Computed properties of Pb4Te2Br3Cl (Cm)

This crystal was built from Pb2SeBr2 (R-3m) by replacing Se by Te, then replacing 25% of the Br by Cl in an ordered pattern.

We optimised the atoms and lattice with plane-wave r2SCAN+rVV10 in our DFT code, keeping the symmetry. We then ran the hybrid HSE06 (our DFT code) on the result. For comparison we relaxed it with rVV10 (our DFT code).

Computing times, on virtual CPUs of a shared AMD EPYC server
Method | k-points | One run
r2SCAN+rVV10 (our DFT code) | 5×3×5 | 70 s on 2 CPUs
rVV10 (our DFT code) | 5×3×5 | 67 s on 1 CPU
rSCAN (VASP) | 5×3×5 | not given
MS-B86bl (VASP) | 5×3×5 | not given
HSE06 (our DFT code) | 3×2×3 | 94 s on 1 CPU
One run is the wall time to compute the 10-atom cell from scratch, at fixed geometry with those k-points, plus any analysis of its bands, orbitals and charges, which differs between methods.

Spin-orbit coupling is left out of the properties listed below, though the crystal holds Pb and Te. The formation energy's elemental references include the Br2 molecule.

Monoclinic, Cm (No. 8), with a = 19.694 Å, b = 4.496 Å, c = 7.785 Å, β = 97.6°
Te 2a (0.9993, 0, 0.999), 2a (0.4983, 0, 0.501)
Cl 2a (0.3284, 0, 0.110)
Br 2a (0.8191, 0, 0.606), 2a (0.6805, 0, 0.897), 2a (0.1798, 0, 0.390)
Pb 2a (0.0984, 0, 0.699), 2a (0.5978, 0, 0.199), 2a (0.8990, 0, 0.297), 2a (0.3996, 0, 0.803)

Band gap (eV): r2SCAN+rVV10 gives 2.02, HSE06 gives 2.28, rVV10 gives 1.58
Formation energy (eV/atom): r2SCAN+rVV10 gives −0.937, rVV10 gives −0.872
Volume per atom (Å³): r2SCAN+rVV10 gives 34.17, rVV10 gives 34.94
Bulk modulus (GPa): rVV10 gives 24
Harmonic-mean electron mass (m_e): r2SCAN+rVV10 gives 0.247, rVV10 gives 0.223

In r2SCAN+rVV10 the gap is direct in this ordered cell; the conduction edge is mainly Pb p. Local-orbital LDA in the program CP2K disagrees on the volume per atom, giving 31.62 Å³.

At 0 K, r2SCAN+rVV10 finds no imaginary vibration at the zone centre.